Relaxed structures: InSbTe3

In a sheet of InSbTe3, a fraction x of the Te atoms was replaced by Se. Every composition used one cell of 10 atoms with 6 of these sites, and the atoms and the in-plane lattice relaxed.

A sheet of In2Sb2Te5Se, relaxed in PBEsol (GPAW):
10
Lattice="0 7.2544 0 -4.2077 0 0 0 0 20.0574" pbc="T T F"
Te 0 4.817 6.45
Se -2.104 1.163 6.714
Sb -2.104 6.073 8.137
Sb 0 2.37 8.151
Te -2.104 3.595 10.097
Te 0 7.233 10.134
In -2.104 1.25 12.064
In 0 4.867 12.059
Te -2.104 6.076 13.548
Te 0 2.455 13.557

A sheet of InSbTeSe2, relaxed in PBEsol (GPAW):
10
Lattice="0 7.0279 0 -4.0741 0 0 0 0 19.8546" pbc="T T F"
Se -2.037 1.152 6.522
Se 0 4.666 6.522
Sb 0 2.339 8.01
Sb -2.037 5.853 8.01
Te -2.037 3.498 10.042
Te 0 7.012 10.042
In -2.037 1.191 12.039
In 0 4.705 12.039
Se 0 2.361 13.327
Se -2.037 5.875 13.327

A sheet of In2Sb2TeSe5, relaxed in PBEsol (GPAW):
10
Lattice="0 6.9686 0 -4.0225 0 0 0 0 19.7194" pbc="T T F"
Se -2.011 1.164 6.465
Se 0 4.683 6.561
Sb 0 2.303 7.989
Sb -2.011 5.866 8.07
Se 0 0.02 9.973
Te -2.011 3.493 9.986
In -2.011 1.118 11.825
In 0 4.63 11.945
Se 0 2.262 13.176
Se -2.011 5.819 13.2

A sheet of InSbSe3, relaxed in PBEsol (GPAW):
10
Lattice="0 6.885 0 -3.9844 0 0 0 0 19.5842" pbc="T T F"
Se -1.992 1.139 6.514
Se 0 4.582 6.514
Sb 0 2.292 8.056
Sb -1.992 5.735 8.056
Se -1.992 3.435 9.92
Se 0 6.878 9.92
In -1.992 1.157 11.721
In 0 4.6 11.721
Se 0 2.304 13.04
Se -1.992 5.746 13.04
